Crystal record: Lu2GeO2 (I4/mmm)

This crystal was derived from Sc2SnO2 (I4/mmm) by replacing Sn by Ge, then replacing Sc by Lu.

Method
We optimised the atoms and lattice with plane-wave r2SCAN in VASP, keeping the symmetry. For comparison we relaxed it with PBEsol (GPAW), the machine-learned potential MACE-MPA-0 and BEEF-vdW (VASP).

Computing times, on virtual CPUs of a shared Intel Xeon server
Method | k-points | One run
r2SCAN (VASP) | 10×10×10 | not given
PBEsol (GPAW) | 10×10×10 | 2.7 min on 8 CPUs
BEEF-vdW (VASP) | 10×10×10 | not given
rSCAN (VASP) | 10×10×10 | not given
MACE-MPA-0 | n/a | under 1 s on 1 CPU
One run is the wall time to compute the 5-atom cell from scratch, at fixed geometry with those k-points, plus any analysis of its bands, orbitals and charges, which differs between methods.

A machine-learned potential finds that this structure, once disturbed, distorts and gains at least 28 meV per atom. BEEF-vdW is a GGA with nonlocal correlation for dispersion forces, fitted with surface chemistry in mind. The density of states is a broadened average over interpolated bands, and can be 20% or more from the value at the Fermi level itself.

Structure
The crystal is tetragonal, I4/mmm (No. 139), with a = 3.696 Å, c = 13.041 Å. Its sites are O 4d (0, 1/2, 1/4); Lu 4e (0, 0, 0.3364); Ge 2a (0, 0, 0).

Properties
Method | Formation energy (eV/atom) | Volume per atom (Å³) | Bulk modulus (GPa) | Density of states at E_F (states/eV per atom)
r2SCAN | −2.635 | 17.81 | n/a | 0.33
PBEsol | −2.444 | 17.30 | n/a | 0.37
MACE-MPA-0 | −2.686 | 16.85 | 69 | n/a
BEEF-vdW | n/a | 18.51 | n/a | 0.36

It has no band gap in r2SCAN.

Stability
At 0 K, MACE-MPA-0 finds it unstable, with imaginary vibration in a supercell of 40 atoms (down to 66i cm⁻¹).